TiWRuC (P63mc)

The starting structure is that of Nb2AlC (P6_3/mmc), with Nb replaced by equal parts of Ti and W and Al replaced by Ru in one ordered arrangement.

PBEsol: plane-wave DFT, gave the structure
PET-OMat-S: machine-learned potential, relaxed for itself

Computing times, on virtual CPUs of a shared Intel Xeon (Granite Rapids) server
Method | k-points | One run
PBEsol | 14×14×3 | 52 s on 1 CPU
r2SCAN | 14×14×3 | 53 s on 1 CPU
PET-OMat-S | n/a | under 1 s on 1 CPU
One run is the wall time to compute the 8-atom cell from scratch, at fixed geometry with those k-points, plus any analysis of its bands, orbitals and charges, which differs between methods.

The formation energy's elemental references include diamond-cubic C. The resistivity is only the part that phonons cause in a perfect, ordered crystal, by the Boltzmann equation with harmonic phonons and no thermal expansion. In tests, half of 39 compounds measured 1.2 to 2 times PBEsol's, in part from their defects. A third measured more, carbides often several times as much, and a few somewhat less. Spin-orbit coupling is left out, and can matter with W: in tests with Ta, W, Re, Ir and Pt, leaving it out put the resistivity 4 to 36% low. With a mean free path under about 3 nm a real metal's resistivity begins to saturate. That is left out, and may be why PBEsol puts titanium's and vanadium's about 25% high. The mean over directions is the inverse of the mean conductivity, and is near a polycrystal's value.

The crystal is hexagonal (P63mc). Its primitive cell in fractional coordinates:
a, b, c = 2.936, 2.936, 13.341 Å; α, β, γ = 90°, 90°, 120°
C 0 0 0.9986
C 0 0 0.4986
Ti 0.6667 0.3333 0.908
Ti 0.3333 0.6667 0.408
Ru 0.3333 0.6667 0.7513
Ru 0.6667 0.3333 0.2513
W 0.3333 0.6667 0.0921
W 0.6667 0.3333 0.5921

At 0 K, PBEsol finds no imaginary vibration in a supercell of 144 atoms, though r2SCAN in a DFT program finds an imaginary vibration in a supercell of 144 atoms, which may only come from too few k-points.

Property | Method and value
Formation energy (eV/atom) | PBEsol gives −0.367, PET-OMat-S gives −0.349
Volume per atom (Å³) | PBEsol gives 12.45, PET-OMat-S gives 12.87
Resistivity from phonons at 300 K (mean over directions), in μΩ cm | PBEsol gives 36.8
Bulk modulus (GPa) | PBEsol gives 270, PET-OMat-S gives 243

It has no band gap in PBEsol, and the states at the Fermi level are mainly Ru d, W d and Ti d.